Computed properties of Mo2WPt6Cu3 (Cmmm)

This crystal was modelled from WPt2Cu (P4/mmm) by replacing 66.7% of the W by Mo in an ordered pattern.

Structure relaxed by r2SCAN in a DFT program. Also run on that structure: the hybrid HSE06. Relaxed separately: PBEsol and the machine-learned potential PET-OMat-S.

Computing times, on virtual CPUs of a shared AMD EPYC server
Method | k-points | One run
r2SCAN | 8×8×4 | 2.3 min on 1 CPU
PBEsol | 8×8×4 | 76 s on 1 CPU
r2SCAN+SOC | 8×8×4 | 3.1 min on 4 CPUs
HSE06 | 8×8×4 | 85 s on 12 CPUs
PET-OMat-S | n/a | under 1 s on 1 CPU
One run is the wall time to compute the 12-atom cell from scratch, at fixed geometry with those k-points, plus any analysis of its bands, orbitals and charges, which differs between methods.

HSE06 tends to make a metal's bands too wide and its moments too large, so a GGA is often nearer to measurement. The density of states is a broadened average over interpolated bands, and can be 20% or more from the value at the Fermi level itself.

Orthorhombic, Cmmm (No. 65), with a = 3.915 Å, b = 11.723 Å, c = 7.482 Å
Cu 4j (0, 0.3337, 1/2), 2d (0, 0, 1/2)
Mo 4i (0, 0.3324, 0)
W 2a (0, 0, 0)
Pt 8n (0, 0.1665, 0.257), 4l (0, 1/2, 0.256)

Property | r2SCAN | HSE06 | PBEsol | PET-OMat-S
Formation energy (eV/atom) | −0.295 | n/a | −0.299 | −0.277
Volume per atom (Å³) | 14.31 | n/a | 14.10 | 14.63
Bulk modulus (GPa) | n/a | n/a | 255 | 208
Density of states within 0.4 eV of E_F (states/eV per atom) | 0.53 | 0.41 | 0.54 | n/a
Shear modulus (GPa) | n/a | n/a | 121 | 93
Debye temperature from elasticity (K) | n/a | n/a | 367 | 324

It has no band gap in r2SCAN, and the states at the Fermi level are mainly Pt d and Mo d. It has none in HSE06 either. The force field EAM disagrees on the shear modulus, giving 46 GPa.

At 0 K, PBEsol finds no imaginary vibration at the zone centre.